Monoclinic TiCoNi4Al8 from first principles

This crystal was built from CoNi2Al4 (R-3m) by replacing 50% of the Co by Rh in an ordered pattern, then replacing Rh by Ti.

How was it computed?
Structure relaxed by r2SCAN in the program VASP. Relaxed separately: PBEsol (VASP) and the machine-learned potential MACE-MPA-0.

Computing times, on virtual CPUs of a shared Intel Xeon server
Method | k-points | One run
r2SCAN (VASP) | 8×5×5 | not given
r2SCAN (GPAW) | 8×5×5 | 16 min on 8 CPUs
PBEsol (VASP) | 8×5×5 | not given
MACE-MPA-0 | n/a | under 1 s on 1 CPU
One run is the wall time to compute the 14-atom cell from scratch, at fixed geometry with those k-points, plus any analysis of its bands, orbitals and charges, which differs between methods.

r2SCAN tends to overstate a metal's moments. The density of states is a broadened average over interpolated bands, and can be 20% or more from the value at the Fermi level itself. The spins were started parallel, and another order may lie lower.

What does the calculation predict?
Formation energy (eV/atom): r2SCAN gives −0.558, PBEsol gives −0.539, MACE-MPA-0 gives −0.532
Spin moment per atom (μB): r2SCAN gives 0.13, PBEsol gives 0.07
Volume per atom (Å³): r2SCAN gives 13.59, PBEsol gives 13.49, MACE-MPA-0 gives 13.85
Bulk modulus (GPa): MACE-MPA-0 gives 137
Density of states within 0.4 eV of E_F (states/eV per atom): r2SCAN gives 0.38, PBEsol gives 0.51

It has no band gap in r2SCAN, and the states at the Fermi level are mainly Ni d and Ti d.

What is known of its stability?
At 0 K, MACE-MPA-0 finds no imaginary vibration in a supercell of 28 atoms.

Where are the atoms?
Monoclinic, P2/m (No. 10), with a = 7.027 Å, b = 4.054 Å, c = 7.136 Å, β = 110.6°
Al 2m (0.396, 0, 0.137), 2n (0.615, 1/2, 0.380), 2m (0.141, 0, 0.392), 2n (0.836, 1/2, 0.128)
Ti 1a (0, 0, 0)
Co 1f (0, 1/2, 1/2)
Ni 2m (0.244, 0, 0.746), 2n (0.229, 1/2, 0.237)